Relaxed structures: TiWCo6

Biaxial strain was applied to TiWCo6 in the (001) plane. Positive strain is tensile. The atoms and the rest of the lattice relaxed, so that the only stress is the imposed one.

TiWCo6 (P4/mmm), +0.75% biaxial strain in the (001) plane, relaxed in PBE (VASP):
{"group": "P4/mmm", "cell": {"a": 5.095, "c": 3.562}, "sites": [["Co", "2f", 0, 0.5, 0], ["Co", "4k", 0.2514, 0.2514, 0.5], ["Ti", "1a", 0, 0, 0], ["W", "1c", 0.5, 0.5, 0]]}

TiWCo6 (P4/mmm), +1.5% biaxial strain in the (001) plane, relaxed in PBE (VASP):
{"group": "P4/mmm", "cell": {"a": 5.133, "c": 3.537}, "sites": [["Co", "2f", 0, 0.5, 0], ["Co", "4k", 0.2517, 0.2517, 0.5], ["Ti", "1a", 0, 0, 0], ["W", "1c", 0.5, 0.5, 0]]}

TiWCo6 (P4/mmm), +2.25% biaxial strain in the (001) plane, relaxed in PBE (VASP):
{"group": "P4/mmm", "cell": {"a": 5.171, "c": 3.512}, "sites": [["Co", "2f", 0, 0.5, 0], ["Co", "4k", 0.2519, 0.2519, 0.5], ["Ti", "1a", 0, 0, 0], ["W", "1c", 0.5, 0.5, 0]]}

TiWCo6 (P4/mmm), +2.25% biaxial strain in the (001) plane, other dimensions held, relaxed in PBE (VASP):
{"group": "P4/mmm", "cell": {"a": 5.171, "c": 3.587}, "sites": [["Co", "2f", 0, 0.5, 0], ["Co", "4k", 0.2525, 0.2525, 0.5], ["Ti", "1a", 0, 0, 0], ["W", "1c", 0.5, 0.5, 0]]}
